Tetragonal CoPt3Ni12 from first principles

The starting structure is a calculated one from the Alexandria database (agm005872621).

Structure relaxed by PBEsol in the program VASP. Also run on that structure: r2SCAN (VASP) and TM (VASP). Relaxed separately: the machine-learned potential PET-OMat-S.

Computing times, on virtual CPUs of a shared Intel Xeon server
Method | k-points | One run
PBEsol (VASP) | 9×9×2 | not given
r2SCAN (VASP) | 9×9×2 | not given
TM (VASP) | 9×9×2 | not given
PET-OMat-S | n/a | under 1 s on 1 CPU
PBEsol+DMFT (w2dynamics) | 10×10×2 | 24 min on 16 CPUs
One run is the wall time to compute the 16-atom cell from scratch, at fixed geometry with those k-points, plus any analysis of its bands, orbitals and charges, which differs between methods. DMFT's k-points and times are for primitive cells, which can have fewer atoms, and one run covers its bands and all the iterations of its loop.

TM is Tao and Mo's meta-GGA, which comes from an expansion of the density matrix. The density of states is a broadened average over interpolated bands, and can be 20% or more from the value at the Fermi level itself. The spins were started parallel, and another order may lie lower.

Tetragonal, P4/mmm (No. 123), with a = 3.572 Å, c = 14.234 Å
Co 1a (0, 0, 0)
Ni 1c (1/2, 1/2, 0), 1d (1/2, 1/2, 1/2), 2h (1/2, 1/2, 0.2440), 4i (0, 1/2, 0.1164), 4i (0, 1/2, 0.3724)
Pt 1b (0, 0, 1/2), 2g (0, 0, 0.2452)

Property | Method and value
Formation energy (eV/atom) | PBEsol gives −0.044, PET-OMat-S gives −0.050
Spin moment per atom (μB) | PBEsol gives 0.67, r2SCAN gives 0.75, TM gives 0.71
Volume per atom (Å³) | PBEsol gives 11.35, PET-OMat-S gives 11.79
Bulk modulus (GPa) | PET-OMat-S gives 204
Density of states within 0.4 eV of E_F (states/eV per atom) | PBEsol gives 1.47, r2SCAN gives 1.11, TM gives 1.28

It has no band gap in PBEsol, and the states at the Fermi level are mainly Ni d. Dynamical mean-field theory (PBEsol+DMFT in w2dynamics; U = 7.3 eV and J = 0.88 eV on Co d; U = 8.5 eV and J = 0.93 eV on Ni d) describes the paramagnet at 600 K. Such results depend on U and J. The paramagnet is a metal whose quasiparticles are damped, so its mass enhancement is rough. It has a mass enhancement of 2.4 and unscreened d moments of up to 1.5 μB.

At 0 K, PET-OMat-S finds no imaginary vibration in a supercell of 64 atoms.